Relaxed structures: RuAl2

In RuAl2, every Al atom was replaced by Si or Ge. Each began in the structure of RuAl2, and the atoms and the lattice relaxed within its symmetry.

RuSi2 (I4/mmm), unstable to distortion according to a learned potential, relaxed in PBEsol (GPAW):
{"group": "I4/mmm", "cell": {"a": 3.215, "c": 7.548}, "sites": [["Ru", "2a", 0, 0, 0], ["Si", "4e", 0, 0, 0.3355]]}

RuSi2 (I4/mmm), held on the lattice of RuAl2, relaxed in PBEsol (GPAW):
{"group": "I4/mmm", "cell": {"a": 3.127, "c": 8.43}, "sites": [["Ru", "2a", 0, 0, 0], ["Si", "4e", 0, 0, 0.3384]]}
